Relaxed structures: CsRbH2

One point defect at a time was put into strained CsRbH2: Rb vacancy; Cs-on-Rb antisite. The perfect cell has 32 atoms. Its lattice was held, and the atoms relaxed.

CsRbH2 (Cmmm), under +1.2% of biaxial strain in the (110) plane, relaxed in PBEsol (Quantum ESPRESSO):
{"group": "Cmmm", "cell": {"a": 5.086, "b": 5.197, "c": 7.361}, "sites": [["Cs", "2d", 0, 0, 0.5], ["H", "4l", 0, 0.5, 0.2413], ["Rb", "2a", 0, 0, 0]]}

CsRbH2 (Cmmm), under +1.2% of biaxial strain in the (110) plane, relaxed in LDA (SIESTA):
{"group": "Cmmm", "cell": {"a": 4.92, "b": 5.197, "c": 7.361}, "sites": [["Cs", "2d", 0, 0, 0.5], ["H", "4l", 0, 0.5, 0.2405], ["Rb", "2a", 0, 0, 0]]}

A neutral Rb vacancy in CsRbH2 (Cmmm), under +1.2% of biaxial strain in the (110) plane, 32-atom cell, relaxed in PBEsol (Quantum ESPRESSO):
{"group": "Immm", "cell": {"a": 10.171, "b": 10.394, "c": 14.722}, "sites": [["Cs", "4i", 0, 0, 0.2252], ["Cs", "4j", 0, 0.5, 0.2496], ["Cs", "8k", 0.25, 0.25, 0.25], ["H", "8l", 0, 0.252, 0.3787], ["H", "8l", 0, 0.2642, 0.1254], ["H", "8m", 0.2362, 0.5, 0.3751], ["H", "8m", 0.2492, 0, 0.3772], ["Rb", "2b", 0, 0.5, 0.5], ["Rb", "2c", 0, 0, 0.5], ["Rb", "2d", 0, 0.5, 0], ["Rb", "8n", 0.2268, 0.2251, 0]]}

A neutral Rb vacancy in CsRbH2 (Cmmm), under +1.2% of biaxial strain in the (110) plane, 32-atom cell, relaxed in AM05 (VASP):
{"group": "Immm", "cell": {"a": 10.394, "b": 10.513, "c": 14.722}, "sites": [["Cs", "4i", 0, 0, 0.2227], ["Cs", "4j", 0, 0.5, 0.2498], ["Cs", "8k", 0.25, 0.25, 0.25], ["H", "8l", 0, 0.2516, 0.378], ["H", "8l", 0, 0.2638, 0.1247], ["H", "8m", 0.2364, 0.5, 0.3756], ["H", "8m", 0.2499, 0.5, 0.1227], ["Rb", "2b", 0, 0.5, 0.5], ["Rb", "2c", 0, 0, 0.5], ["Rb", "2d", 0, 0.5, 0], ["Rb", "8n", 0.2259, 0.2248, 0]]}

A neutral Rb vacancy in CsRbH2 (Cmmm), under +1.2% of biaxial strain in the (110) plane, 32-atom cell, relaxed in LDA (SIESTA):
{"group": "Immm", "cell": {"a": 9.839, "b": 10.394, "c": 14.722}, "sites": [["Cs", "4i", 0, 0, 0.2267], ["Cs", "4j", 0, 0.5, 0.2488], ["Cs", "8k", 0.25, 0.25, 0.25], ["H", "8l", 0, 0.253, 0.3804], ["H", "8l", 0, 0.2651, 0.1254], ["H", "8m", 0.2362, 0.5, 0.3755], ["H", "8m", 0.2468, 0, 0.3769], ["Rb", "2b", 0, 0.5, 0.5], ["Rb", "2c", 0, 0, 0.5], ["Rb", "2d", 0, 0.5, 0], ["Rb", "8n", 0.2287, 0.225, 0]]}

A neutral Cs-on-Rb antisite in CsRbH2 (Cmmm), under +1.2% of biaxial strain in the (110) plane, 32-atom cell, relaxed in PBEsol (Quantum ESPRESSO):
{"group": "Immm", "cell": {"a": 10.171, "b": 10.394, "c": 14.722}, "sites": [["Cs", "2a", 0, 0, 0], ["Cs", "4i", 0, 0, 0.2511], ["Cs", "4j", 0, 0.5, 0.2497], ["Cs", "8k", 0.25, 0.25, 0.25], ["H", "8l", 0, 0.248, 0.3798], ["H", "8l", 0, 0.254, 0.122], ["H", "8m", 0.2457, 0.5, 0.3774], ["H", "8m", 0.2484, 0, 0.38], ["Rb", "2b", 0, 0.5, 0.5], ["Rb", "2c", 0, 0, 0.5], ["Rb", "2d", 0, 0.5, 0], ["Rb", "8n", 0.2482, 0.2478, 0.5]]}

A neutral Cs-on-Rb antisite in CsRbH2 (Cmmm), under +1.2% of biaxial strain in the (110) plane, 32-atom cell, relaxed in AM05 (VASP):
{"group": "Immm", "cell": {"a": 10.394, "b": 10.513, "c": 14.722}, "sites": [["Cs", "2a", 0, 0, 0], ["Cs", "4i", 0, 0, 0.2517], ["Cs", "4j", 0, 0.5, 0.2498], ["Cs", "8k", 0.25, 0.25, 0.25], ["H", "8l", 0, 0.2477, 0.38], ["H", "8l", 0, 0.2544, 0.1221], ["H", "8m", 0.2455, 0.5, 0.3775], ["H", "8m", 0.248, 0, 0.3801], ["Rb", "2b", 0, 0.5, 0.5], ["Rb", "2c", 0, 0, 0.5], ["Rb", "2d", 0, 0.5, 0], ["Rb", "8n", 0.2476, 0.2473, 0.5]]}

A neutral Cs-on-Rb antisite in CsRbH2 (Cmmm), under +1.2% of biaxial strain in the (110) plane, 32-atom cell, relaxed in LDA (SIESTA):
{"group": "Immm", "cell": {"a": 9.839, "b": 10.394, "c": 14.722}, "sites": [["Cs", "2a", 0, 0, 0], ["Cs", "4i", 0, 0, 0.2511], ["Cs", "4j", 0, 0.5, 0.2491], ["Cs", "8k", 0.25, 0.25, 0.25], ["H", "8l", 0, 0.2478, 0.3801], ["H", "8l", 0, 0.2539, 0.1212], ["H", "8m", 0.2454, 0.5, 0.3773], ["H", "8m", 0.2486, 0, 0.3805], ["Rb", "2b", 0, 0.5, 0.5], ["Rb", "2c", 0, 0, 0.5], ["Rb", "2d", 0, 0.5, 0], ["Rb", "8n", 0.2484, 0.2477, 0.5]]}
